Relaxed structures: MgAg

A uniaxial stress strained MgAg along [110]. Positive strain is tensile. The atoms and the rest of the lattice relaxed, so that the only stress is the imposed one.

MgAg (Pm-3m), relaxed in PBE+SOC (SIESTA):
{"group": "Pm-3m", "cell": {"a": 3.344}, "sites": [["Ag", "1a", 0, 0, 0], ["Mg", "1b", 0.5, 0.5, 0.5]]}

MgAg (Pm-3m), -1.5% uniaxial strain along [110], relaxed in PBE (VASP):
{"group": "Cmmm", "cell": {"a": 4.644, "b": 4.709, "c": 3.366}, "sites": [["Ag", "2a", 0, 0, 0], ["Mg", "2c", 0, 0.5, 0.5]]}

MgAg (Pm-3m), -1.5% uniaxial strain along [110], relaxed in PBE+SOC (SIESTA):
{"group": "Cmmm", "cell": {"a": 4.659, "b": 4.72, "c": 3.374}, "sites": [["Ag", "2a", 0, 0, 0], ["Mg", "2c", 0, 0.5, 0.5]]}

MgAg (Pm-3m), +1.5% uniaxial strain along [110], relaxed in PBE (VASP):
{"group": "Cmmm", "cell": {"a": 4.735, "b": 4.785, "c": 3.29}, "sites": [["Ag", "2a", 0, 0, 0], ["Mg", "2c", 0, 0.5, 0.5]]}

MgAg (Pm-3m), +1.5% uniaxial strain along [110], relaxed in PBE+SOC (SIESTA):
{"group": "Cmmm", "cell": {"a": 4.742, "b": 4.801, "c": 3.308}, "sites": [["Ag", "2a", 0, 0, 0], ["Mg", "2c", 0, 0.5, 0.5]]}

MgAg (Pm-3m), +3% uniaxial strain along [110], relaxed in PBE (VASP):
{"group": "Cmmm", "cell": {"a": 4.744, "b": 4.856, "c": 3.26}, "sites": [["Ag", "2a", 0, 0, 0], ["Mg", "2c", 0, 0.5, 0.5]]}

MgAg (Pm-3m), +3% uniaxial strain along [110], relaxed in LDA (GPAW):
{"group": "Cmmm", "cell": {"a": 4.607, "b": 4.712, "c": 3.159}, "sites": [["Ag", "2a", 0, 0, 0], ["Mg", "2c", 0, 0.5, 0.5]]}

MgAg (Pm-3m), +3% uniaxial strain along [110], relaxed in r2SCAN (VASP):
{"group": "Cmmm", "cell": {"a": 4.698, "b": 4.807, "c": 3.226}, "sites": [["Ag", "2a", 0, 0, 0], ["Mg", "2c", 0, 0.5, 0.5]]}

MgAg (Pm-3m), +3% uniaxial strain along [110], relaxed in PBE+SOC (SIESTA):
{"group": "Cmmm", "cell": {"a": 4.753, "b": 4.872, "c": 3.28}, "sites": [["Ag", "2a", 0, 0, 0], ["Mg", "2c", 0, 0.5, 0.5]]}

MgAg (Pm-3m), +3% uniaxial strain along [110], other dimensions held, relaxed in PBE (VASP):
{"group": "Cmmm", "cell": {"a": 4.715, "b": 4.856, "c": 3.334}, "sites": [["Ag", "2a", 0, 0, 0], ["Mg", "2c", 0, 0.5, 0.5]]}

MgAg (Pm-3m), +3% uniaxial strain along [110], other dimensions held, relaxed in PBE+SOC (SIESTA):
{"group": "Cmmm", "cell": {"a": 4.73, "b": 4.872, "c": 3.344}, "sites": [["Ag", "2a", 0, 0, 0], ["Mg", "2c", 0, 0.5, 0.5]]}
